Relaxed structures: Al7P4Sb3

In Al7P4Sb3, a fraction x of the Sb atoms was replaced by As. Every composition used one cell of 14 atoms with 3 of these sites, and the atoms and the lattice relaxed.

Al7P4Sb3 (R3), relaxed in BEEF-vdW (VASP):
{"group": "R3", "cell": {"a": 10.862, "c": 10.066}, "sites": [["Al", "3a", 0, 0, 0.9933], ["Al", "9b", 0.051, 0.7967, 0.6842], ["Al", "9b", 0.165, 0.435, 0.9851], ["P", "3a", 0, 0, 0.2326], ["P", "9b", 0.0456, 0.8103, 0.9225], ["Sb", "9b", 0.1425, 0.4255, 0.2496]]}

Al7P4Sb3 (R3), relaxed in r2SCAN+SOC (our DFT code):
{"group": "R3", "cell": {"a": 10.781, "c": 9.99}, "sites": [["Al", "3a", 0, 0, 0.9935], ["Al", "9b", 0.0512, 0.7973, 0.6833], ["Al", "9b", 0.164, 0.4348, 0.9858], ["P", "3a", 0, 0, 0.2334], ["P", "9b", 0.0458, 0.8104, 0.9222], ["Sb", "9b", 0.1426, 0.4256, 0.2497]]}

Al7P4Sb2As (P1), relaxed in BEEF-vdW (VASP):
14
Lattice="5.3666 3.1035 3.319 -5.3587 3.0977 3.3115 -0.001 -6.2023 3.3163" pbc="T T T"
P -0.019 0.002 2.352
Al -1.553 1.686 3.111
Al 2.154 0.578 3.184
Al -0.566 -2.157 3.31
P 3.072 -3.534 5.822
As -0.746 -2.257 5.797
Sb 2.32 0.458 5.835
Sb -1.538 1.762 5.768
P 1.512 4.46 5.82
P -4.572 -0.906 5.898
Al 1.526 -1.922 6.736
Al -2.353 -0.568 6.735
Al 0.826 2.394 6.826
Al -0.01 -0.004 9.894

Al7P4Sb2As (P1), relaxed in r2SCAN+SOC (our DFT code):
14
Lattice="5.3269 3.0798 3.2933 -5.3196 3.0745 3.2865 -0.001 -6.1557 3.2912" pbc="T T T"
P -0.019 0.002 2.342
Al -1.54 1.682 3.094
Al 2.145 0.567 3.166
Al -0.57 -2.143 3.293
Sb -1.528 1.746 5.724
P 3.049 -3.508 5.775
As -0.74 -2.239 5.754
Sb 2.303 0.454 5.792
P 1.502 4.427 5.772
P -4.539 -0.898 5.851
Al 1.51 -1.901 6.676
Al -2.329 -0.565 6.675
Al 0.815 2.37 6.765
Al -0.01 -0.004 9.821

Al7P4SbAs2 (P1), relaxed in BEEF-vdW (VASP):
14
Lattice="5.3057 3.0645 3.2771 -5.3026 3.061 3.2755 -0.0016 -6.1235 3.2745" pbc="T T T"
P -0.011 -0.011 2.362
Al -1.531 1.682 3.086
Al -0.675 -2.164 3.212
Al 2.132 0.57 3.29
As -0.739 -2.201 5.695
Sb -1.521 1.75 5.733
P 1.506 4.395 5.714
P 3.02 -3.482 5.789
P -4.544 -0.905 5.787
As 2.298 0.46 5.767
Al 1.538 -1.773 6.59
Al -2.354 -0.567 6.673
Al 0.895 2.277 6.673
Al -0.004 -0.014 9.789

Al7P4SbAs2 (P1), relaxed in r2SCAN+SOC (our DFT code):
14
Lattice="5.2658 3.0411 3.252 -5.2634 3.0385 3.2506 -0.0011 -6.078 3.2498" pbc="T T T"
P -0.011 -0.011 2.352
Al -1.518 1.678 3.069
Al -0.679 -2.151 3.195
Al 2.123 0.56 3.273
P 2.997 -3.457 5.742
As -0.732 -2.184 5.652
P -4.511 -0.896 5.741
As 2.281 0.454 5.724
Sb -1.51 1.737 5.689
P 1.495 4.362 5.667
Al 1.522 -1.754 6.532
Al -2.329 -0.564 6.614
Al 0.886 2.252 6.614
Al -0.004 -0.014 9.717

Al7P4As3 (R3), relaxed in BEEF-vdW (VASP):
{"group": "R3", "cell": {"a": 10.483, "c": 9.707}, "sites": [["Al", "3a", 0, 0, 0.9976], ["Al", "9b", 0.0491, 0.8055, 0.6723], ["Al", "9b", 0.1503, 0.4307, 0.9952], ["As", "9b", 0.1428, 0.4273, 0.25], ["P", "3a", 0, 0, 0.2442], ["P", "9b", 0.0468, 0.8099, 0.9185]]}
